Tetragonal Y2Ag3AuIn2 from first principles

Y2Ag3AuIn2 was derived from SmAg2In (Fm-3m) by replacing Sm by Y, then replacing 25% of the Ag by Au in an ordered pattern.

How was it computed?
Our DFT code relaxed the cell in r2SCAN, with our DFT code's soft PAW datasets, plane waves to 500 eV, Gaussian smearing of 0.1 eV. A copy was also relaxed with the hybrid HSE06 (our DFT code), PBEsol (our DFT code) and the machine-learned potential PET-MAD-S 1.6.

Computing times, on virtual CPUs of a shared AMD EPYC server
Method | k-points | One run
r2SCAN (our DFT code) | 10×10×7 | 2.6 min on 1 CPU
PBEsol (our DFT code) | 10×10×7 | 96 s on 1 CPU
r2SCAN+rVV10 (VASP) | 10×10×7 | not given
TM (VASP) | 10×10×7 | not given
HSE06 (our DFT code) | 8×8×6 | 65 s on 12 CPUs
PET-MAD-S 1.6 | n/a | under 1 s on 1 CPU
One run is the wall time to compute the 8-atom cell from scratch, at fixed geometry with those k-points, plus any analysis of its bands, orbitals and charges, which differs between methods.

HSE06 tends to make a metal's bands too wide and its moments too large, so a GGA is often nearer to measurement. The density of states is a broadened average over interpolated bands, and can be 20% or more from the value at the Fermi level itself.

Where are the atoms?
The crystal is tetragonal (P-4m2). Its primitive cell in fractional coordinates:
a, b, c = 4.921, 4.921, 6.931 Å; α, β, γ = 90°, 90°, 90°
Au 0 0.5 0.25
Ag 0.5 0 0.75
Ag 0 0.5 0.75
Ag 0.5 0 0.25
In 0 0 0.5039
In 0.5 0.5 0.9961
Y 0 0 0.0059
Y 0.5 0.5 0.4941

What does the calculation predict?
Method | Formation energy (eV/atom) | Volume per atom (Å³) | Bulk modulus (GPa) | Density of states within 0.4 eV of E_F (states/eV per atom)
r2SCAN | −0.517 | 20.98 | n/a | 0.35
HSE06 | −0.527 | 21.16 | n/a | 0.30
PBEsol | −0.506 | 20.35 | 94 | 0.37
PET-MAD-S 1.6 | −0.510 | 21.08 | n/a | n/a

It has no band gap in r2SCAN, and the states at the Fermi level are mainly Y d and In p. It has none in HSE06 either.

What is known of its stability?
At 0 K, r2SCAN finds no imaginary vibration at the zone centre, though PET-MAD-S 1.6 finds a vibration that is very soft or unstable. Its r2SCAN energy of mixing from YAg2In and YAu2In in the Fm-3m structure is −7 meV/atom.